Computed properties of Fe2NF (R-3m)

The starting structure is that of FeO (I4/mmm), with O replaced by equal parts of N and F in one ordered arrangement.

VASP relaxed the cell in PBEsol, with PBE PAW potentials (N, F, Fe), a 520 eV cutoff, Gaussian smearing of 0.1 eV. That geometry also served for LAK (VASP). A copy was also relaxed with the machine-learned potential MACE-MPA-0.

Computing times, on virtual CPUs of a shared server
Method | k-points | One run
PBEsol (VASP) | 15×15×15 | 2.9 min on 2 CPUs
LAK (VASP) | 15×15×15 | 3.4 min on 6 CPUs
MACE-MPA-0 | n/a | under 1 s on 1 CPU
One run is the wall time to compute the 4-atom cell from scratch, at fixed geometry with those k-points, plus any analysis of its bands, orbitals and charges, which differs between methods.

A machine-learned potential finds that this structure, once disturbed, distorts and gains at least 58 meV per atom. The density of states is a broadened average over interpolated bands, and can be 20% or more from the value at the Fermi level itself. The Fermi velocity is from interpolated bands, which at times puts it 10 to 20% too low. Bulk Fe2NF was computed with parallel spins. At its relaxed geometry under PBEsol, the lower of two antiparallel starts ends within 15 meV per magnetic atom, so the true order is left open.

Property | Method and value
Formation energy (eV/atom) | PBEsol gives −0.589
Spin moment per atom (μB) | PBEsol gives 0.72, LAK gives 1.71
Volume per atom (Å³) | PBEsol gives 10.27, MACE-MPA-0 gives 13.17
Bulk modulus (GPa) | MACE-MPA-0 gives 134
Density of states at E_F (states/eV per atom) | PBEsol gives 0.63, LAK gives 0.57
Mean Fermi velocity (10⁵ m/s) | PBEsol gives 2.3, LAK gives 3.0

It has no band gap in PBEsol, and the states at the Fermi level are mainly Fe d. In GPAW, PBEsol gives a formation energy of −0.516 eV/atom.

At 0 K, MACE-MPA-0 finds it unstable, with imaginary vibration at the zone centre (down to 34i cm⁻¹).

Trigonal, R-3m (No. 166, hexagonal axes), with a = 2.914 Å, c = 16.759 Å
N 3a (0, 0, 0)
F 3b (0, 0, 1/2)
Fe 6c (0, 0, 0.3866)